Relaxed structures: TiVO3

In TiVO3, one V atom in 8 was replaced by Mn or Hf. All runs used one cell of 40 atoms, in which the atoms and the lattice relaxed.

Mn substituting for V in TiVO3 (R-3), 1 in 8, spin-polarized, relaxed in PBE (VASP):
{"group": "R3", "cell": {"a": 10.133, "c": 14.097}, "sites": [["Mn", "3a", 0, 0, 0.3525], ["O", "9b", 0.0011, 0.1581, 0.2442], ["O", "9b", 0.0046, 0.6573, 0.2491], ["O", "9b", 0.0083, 0.1796, 0.5814], ["O", "9b", 0.0123, 0.8376, 0.085], ["O", "9b", 0.0153, 0.3405, 0.084], ["O", "9b", 0.1561, 0.6762, 0.0859], ["O", "9b", 0.1567, 0.1539, 0.7519], ["O", "9b", 0.1713, 0.4912, 0.5816], ["Ti", "3a", 0, 0, 0.1482], ["Ti", "3a", 0, 0, 0.8504], ["Ti", "9b", 0.0009, 0.5, 0.852], ["Ti", "9b", 0.1667, 0.8319, 0.4828], ["V", "3a", 0, 0, 0.6569], ["V", "9b", 0.0002, 0.4988, 0.3435], ["V", "9b", 0.0018, 0.5011, 0.656]]}

Hf substituting for V in TiVO3 (R-3), 1 in 8, spin-polarized, relaxed in PBE (VASP):
{"group": "R3", "cell": {"a": 10.156, "c": 14.188}, "sites": [["Hf", "3a", 0, 0, 0.6497], ["O", "9b", 0.0025, 0.8448, 0.2489], ["O", "9b", 0.0042, 0.3485, 0.2485], ["O", "9b", 0.0089, 0.8261, 0.5815], ["O", "9b", 0.0141, 0.1759, 0.0854], ["O", "9b", 0.0144, 0.6769, 0.0851], ["O", "9b", 0.156, 0.0006, 0.751], ["O", "9b", 0.1627, 0.4879, 0.0859], ["O", "9b", 0.1687, 0.6755, 0.5821], ["Ti", "3a", 0, 0, 0.1544], ["Ti", "3a", 0, 0, 0.8541], ["Ti", "9b", 0.0066, 0.4995, 0.8475], ["Ti", "9b", 0.1673, 0.8318, 0.4827], ["V", "3a", 0, 0, 0.3437], ["V", "9b", 0.1661, 0.3353, 0.9907], ["V", "9b", 0.1701, 0.8272, 0.6767]]}
